Relaxed structures: ScInAlN3

In ScInAlN3, every In atom was replaced by Ga or Y. Each began in the structure of ScInAlN3, and the atoms and the lattice relaxed within its symmetry.

ScYAlN3 (I4mm), unstable to distortion according to a learned potential, relaxed in PBE (Quantum ESPRESSO):
{"group": "I4mm", "cell": {"a": 3.267, "c": 13.497}, "sites": [["Al", "2a", 0, 0, 0.6682], ["N", "2a", 0, 0, 0.1715], ["N", "2a", 0, 0, 0.5175], ["N", "2a", 0, 0, 0.821], ["Sc", "2a", 0, 0, 0.3196], ["Y", "2a", 0, 0, 0.0023]]}

ScYAlN3 (I4mm), held on the lattice of ScInAlN3, relaxed in PBE (Quantum ESPRESSO):
{"group": "I4mm", "cell": {"a": 3.181, "c": 13.26}, "sites": [["Al", "2a", 0, 0, 0.668], ["N", "2a", 0, 0, 0.1714], ["N", "2a", 0, 0, 0.5163], ["N", "2a", 0, 0, 0.8219], ["Sc", "2a", 0, 0, 0.3216], ["Y", "2a", 0, 0, 0.0009]]}
